Relaxed structures: MoSeTe

Sheets with different numbers of (001) layers were taken from layered MoSeTe, stacked as in the bulk. Indices refer to the conventional cell of the ordered crystal (P21/m). Each sheet stands free in vacuum, and its atoms and in-plane lattice relaxed.

MoSeTe (P21/m), relaxed in PBE+D3(BJ):
{"group": "P2_1/m", "cell": {"a": 6.288, "b": 3.283, "c": 13.181, "beta": 99.37}, "sites": [["Mo", "2e", 0.1822, 0.25, 0.0073], ["Mo", "2e", 0.322, 0.75, 0.5063], ["Se", "2e", 0.1243, 0.75, 0.1429], ["Se", "2e", 0.4699, 0.25, 0.6423], ["Te", "2e", 0.0235, 0.25, 0.3814], ["Te", "2e", 0.3942, 0.75, 0.8821]]}

A sheet of MoSeTe (P21/m), 1 layer, relaxed in PBE+D3(BJ):
6
Lattice="6.29 0 0 0 3.2463 0 0 0 16.7158" pbc="T T F"
Se 5.817 0.812 6.491
Te 2.742 2.435 6.784
Mo 5.157 2.435 8.271
Mo 1.133 0.812 8.444
Te 3.548 0.812 9.932
Se 0.473 2.435 10.224

A sheet of MoSeTe (P21/m), 2 layers, relaxed in PBE+D3(BJ):
12
Lattice="6.28 0 0 0 3.2709 0 0 0 23.2087" pbc="T T F"
Se 5.8 0.818 6.464
Te 2.731 2.453 6.769
Mo 5.15 2.453 8.238
Mo 1.131 0.818 8.42
Te 3.547 0.818 9.873
Se 0.474 2.453 10.189
Se 2.565 2.453 13.031
Te 5.62 0.818 13.337
Mo 3.209 0.818 14.802
Mo 0.945 2.453 14.973
Te 4.813 2.453 16.448
Se 1.594 0.818 16.75

A sheet of MoSeTe (P21/m), 3 layers, relaxed in PBE+D3(BJ):
18
Lattice="6.2819 0 0 0 3.2736 0 0 0 29.7153" pbc="T T F"
Se 5.832 0.818 6.444
Te 2.762 2.455 6.751
Mo 5.181 2.455 8.217
Mo 1.161 0.818 8.4
Te 3.577 0.818 9.851
Se 0.504 2.455 10.169
Se 2.569 2.455 13.004
Te 5.619 0.818 13.308
Mo 3.21 0.818 14.775
Mo 0.944 2.455 14.94
Te 4.817 2.455 16.407
Se 1.585 0.818 16.711
Se 3.65 0.818 19.547
Te 0.577 2.455 19.864
Mo 2.993 2.455 21.316
Mo 5.255 0.818 21.498
Te 1.392 0.818 22.964
Se 4.604 2.455 23.271

A sheet of MoSeTe (P21/m), 5 layers, relaxed in PBE+D3(BJ):
30
Lattice="6.2836 0 0 0 3.2763 0 0 0 42.7149" pbc="T T F"
Se 5.877 0.819 6.41
Te 2.807 2.457 6.718
Mo 5.227 2.457 8.183
Mo 1.205 0.819 8.365
Te 3.623 0.819 9.815
Se 0.548 2.457 10.134
Se 2.615 2.457 12.967
Te 5.666 0.819 13.272
Mo 3.255 0.819 14.738
Mo 0.989 2.457 14.902
Te 4.862 2.457 16.367
Se 1.629 0.819 16.672
Se 3.683 0.819 19.497
Te 0.604 2.457 19.819
Mo 3.025 2.457 21.263
Mo 5.286 0.819 21.452
Te 1.423 0.819 22.896
Se 4.627 2.457 23.218
Se 0.398 2.457 26.043
Te 3.448 0.819 26.348
Mo 1.038 0.819 27.813
Mo 5.055 2.457 27.977
Te 2.645 2.457 29.443
Se 5.695 0.819 29.748
Se 1.479 0.819 32.581
Te 4.688 2.457 32.9
Mo 0.822 2.457 34.349
Mo 3.083 0.819 34.532
Te 5.504 0.819 35.997
Se 2.434 2.457 36.305
